Crystal record: NaAgPdH4 (I-4m2)

NaAgPdH4 was modelled from Na2PdH4 (I4/mmm) by replacing 50% of the Na by Ag in an ordered pattern.

How was it computed?
PBE: plane-wave DFT (VASP), gave the structure
HSE06@PBE: hybrid DFT (GPAW), at the PBE geometry
SevenNet-0: machine-learned potential, relaxed for itself
r2SCAN: meta-GGA DFT (GPAW), relaxed for itself

Computing times, on virtual CPUs of a shared server
Method | k-points | One run
PBE (VASP) | 9×9×9 | not given
r2SCAN (GPAW) | 9×9×9 | 8.6 min on 4 CPUs
HSE06@PBE (GPAW) | 5×5×5 | 3.5 min on 2 CPUs
SevenNet-0 | n/a | under 1 s on 1 CPU
One run is the wall time to compute the 7-atom cell from scratch, at fixed geometry with those k-points, plus any analysis of its bands, orbitals and charges, which differs between methods.

A machine-learned potential finds that this structure, once disturbed, distorts and gains at least 18 meV per atom.

Where are the atoms?
data_NaAgPdH4
_symmetry_space_group_name_H-M 'I-4m2'
_symmetry_Int_Tables_number 119
_cell_length_a 5.156
_cell_length_b 5.156
_cell_length_c 6.162
_cell_angle_alpha 90
_cell_angle_beta 90
_cell_angle_gamma 90
loop_
_atom_site_label
_atom_site_fract_x
_atom_site_fract_y
_atom_site_fract_z
H1 0.2722 0.2722 0
Ag1 0.5 0 0.25
Na1 0 0.5 0.25
Pd1 0 0 0.5

Na has 8 H at 2.39 Å; Ag has 8 H at 2.39 Å.

What does the calculation predict?
Property | Method and value
Band gap (eV) | PBE gives 0.17, HSE06@PBE gives 0.95, r2SCAN gives 0.39
Formation energy (eV/atom) | PBE gives −0.022, SevenNet-0 gives −0.097, r2SCAN gives −0.063
Volume per atom (Å³) | PBE gives 11.70, SevenNet-0 gives 11.26, r2SCAN gives 11.35
Bulk modulus (GPa) | SevenNet-0 gives 61
Harmonic-mean electron mass (m_e) | r2SCAN gives 0.316
Harmonic-mean hole mass (m_e) | r2SCAN gives 0.86

What is known of its stability?
At 0 K, PBE finds it unstable, with imaginary vibration at the zone centre (down to 231i cm⁻¹).